Computed properties of RbK2H2F (I4/mmm)

The starting structure is a calculated one, made by putting other elements into a structure from the Materials Project or the Crystallography Open Database and relaxing it with the learned potential PET-OMat.

Method
VASP relaxed the cell in HSE06, with PBE PAW potentials (H, F, K_sv, Rb_sv), a 520 eV cutoff, Gaussian smearing of 0.02 eV, 25% exact exchange screened at 0.2 1/Å, Pulay mixing, and energies, forces and stresses corrected to twice the k-points along each axis by r2SCAN's change. A copy was also relaxed with r2SCAN (VASP) and the machine-learned potential PET-MAD-S 1.6+D3(BJ).

Computing times, on virtual CPUs of a shared Intel Xeon server
Method | k-points | One run
HSE06 (VASP) | 4×4×4 | 4.2 min on 4 CPUs
r2SCAN (VASP) | 6×6×6 | 3.3 min on 1 CPU
MS0 (VASP) | 6×6×6 | 3.8 min on 1 CPU
PET-MAD-S 1.6+D3(BJ) | n/a | under 1 s on 1 CPU
One run is the wall time to compute the 6-atom cell from scratch, at fixed geometry with those k-points, plus any analysis of its bands, orbitals and charges, which differs between methods. Semilocal runs correct the energies, forces and stresses of HSE06 (VASP) for a coarse k-mesh, and a single run's time leaves them out.

The HSE06 k-mesh is coarse, which can put its gap about 0.05 eV off.

Properties
Property | HSE06 | r2SCAN | PET-MAD-S 1.6+D3(BJ)
Band gap (eV) | 4.88 | 4.21 | n/a
Formation energy (eV/atom) | −1.059 | −1.154 | −1.199
Volume per atom (Å³) | 22.82 | 22.35 | 21.66
Bulk modulus (GPa) | n/a | n/a | 20
Harmonic-mean electron mass (m_e) | n/a | 0.828 | n/a
Harmonic-mean hole mass (m_e) | n/a | 1.49 | n/a

In HSE06 the gap is indirect.

Stability
At 0 K, PBEsol in the program VASP finds no imaginary vibration at the zone centre.

Structure
The crystal is tetragonal (I4/mmm). Its primitive cell in POSCAR format:
RbK2H2F
1.0
0 -4.0149 0
-4.0149 0 0
2.0074 -2.0074 -8.4955
H F K Rb
2 1 2 1
Direct
0.1696 0.8304 0.6607
0.8304 0.1696 0.3393
0.5 0.5 0
0.3352 0.6648 0.3296
0.6648 0.3352 0.6704
0 0 0